Orthorhombic Ga4TeSeS2 from first principles

Ga4TeSeS2 was derived from In4TeSeS2 (Fmm2; itself made from InTe by substitution) by replacing In by Ga, then rearranging the S and Te atoms into a pattern of space group Amm2.

Structure relaxed by r2SCAN in the program VASP. Also run on that structure: AM05 (VASP). Relaxed separately: PBEsol (GPAW) and the machine-learned potential MACE-MPA-0.

Computing times, on virtual CPUs of a shared server
Method | k-points | One run
r2SCAN (VASP) | 4×3×3 | not given
r2SCAN (GPAW) | 4×3×3 | 3.6 min on 8 CPUs
PBEsol (GPAW) | 4×3×3 | 2 min on 2 CPUs
AM05 (VASP) | 4×3×3 | not given
MACE-MPA-0 | n/a | under 1 s on 1 CPU
One run is the wall time to compute the 16-atom cell from scratch, at fixed geometry with those k-points, plus any analysis of its bands, orbitals and charges, which differs between methods.

A machine-learned potential finds that this structure, once disturbed, distorts and gains at least 24 meV per atom. Spin-orbit coupling is left out of the properties listed below, though the crystal holds Te. The formation energy's elemental references include the S8 molecule.

data_Ga4TeSeS2
_symmetry_space_group_name_H-M 'Amm2'
_symmetry_Int_Tables_number 38
_cell_length_a 6.245
_cell_length_b 11.232
_cell_length_c 10.885
_cell_angle_alpha 90
_cell_angle_beta 90
_cell_angle_gamma 90
loop_
_atom_site_label
_atom_site_fract_x
_atom_site_fract_y
_atom_site_fract_z
S1 0 0.1524 0.497
Te1 0.5 0.1831 0.0014
Se1 0 0 0.8229
Se2 0.5 0 0.3265
Ga1 0.2269 0.2382 0.2612
Ga2 0.2382 0 0.9974
Ga3 0.2489 0 0.5011
S2 0 0 0.158
S3 0.5 0 0.6539

At 0 K, MACE-MPA-0 finds it unstable, with imaginary vibration at the zone centre (down to 57i cm⁻¹).

Band gap (eV): r2SCAN gives 0.09, PBEsol gives 0.00, AM05 gives 0.00
Formation energy (eV/atom): r2SCAN gives −0.432, PBEsol gives −0.395, MACE-MPA-0 gives −0.399
Volume per atom (Å³): r2SCAN gives 23.86, PBEsol gives 22.17, MACE-MPA-0 gives 24.58